Computed properties of MgHg3SSe2Te (Cm)

This crystal was built from Hg4SSe2Te (I-42m) by replacing 25% of the Hg by Mg in an ordered pattern.

How was it computed?
Our DFT code relaxed the cell in r2SCAN, with our DFT code's soft PAW datasets, plane waves to 500 eV, Gaussian smearing of 0.02 eV. A copy was also relaxed with the hybrid HSE06 (VASP) and PBEsol (our DFT code).

Computing times, on virtual CPUs of a shared AMD EPYC server
Method | k-points | One run
r2SCAN (our DFT code) | 5×5×5 | 2.1 min on 1 CPU
PBEsol (our DFT code) | 5×5×5 | 83 s on 1 CPU
r2SCAN+rVV10 (VASP) | 5×5×5 | not given
HSE06 (VASP) | 3×3×3 | not given
sX-LDA (VASP) | 3×3×3 | not given
One run is the wall time to compute the 8-atom cell from scratch, at fixed geometry with those k-points, plus any analysis of its bands, orbitals and charges, which differs between methods. Semilocal runs correct the energies, forces and stresses of HSE06 (VASP) and sX-LDA (VASP) for a coarse k-mesh, and a single run's time leaves them out.

Spin-orbit coupling is left out of the properties listed below, though the crystal holds Hg and Te. The formation energy's elemental references include the S8 molecule. The HSE06 k-mesh is coarse, which can put its gap about 0.1 eV off.

Where are the atoms?
The crystal is monoclinic (Cm). Its primitive cell in fractional coordinates:
a, b, c = 7.515, 7.558, 7.533 Å; α, β, γ = 131.8°, 131.65°, 70.7°
S 0.4916 0.503 0
Se 0.2451 0.7508 0.4895
Se 0.7556 0.2613 0.5105
Te 0.0074 0.9852 0
Mg 0.1476 0.592 0
Hg 0.3835 0.3977 0.529
Hg 0.6149 0.1413 0
Hg 0.8545 0.8687 0.471

What is known of its stability?
At 0 K, r2SCAN finds no imaginary vibration at the zone centre. Its r2SCAN energy of mixing from Hg4SSe2Te and Mg4SSe2Te in the I-42m structure is +9 meV/atom.

What does the calculation predict?
Property | r2SCAN | HSE06 | PBEsol
Band gap (eV) | 0.37 | 0.80 | n/a
Formation energy (eV/atom) | −0.511 | −0.529 | −0.418
Volume per atom (Å³) | 29.18 | 29.18 | 28.56
Bulk modulus (GPa) | n/a | n/a | 48
Harmonic-mean electron mass (m_e) | 0.049 | 0.076 | n/a
Harmonic-mean hole mass (m_e) | 0.12 | 0.19 | n/a

In r2SCAN the gap is direct; the valence edge is mainly Se p and Te p.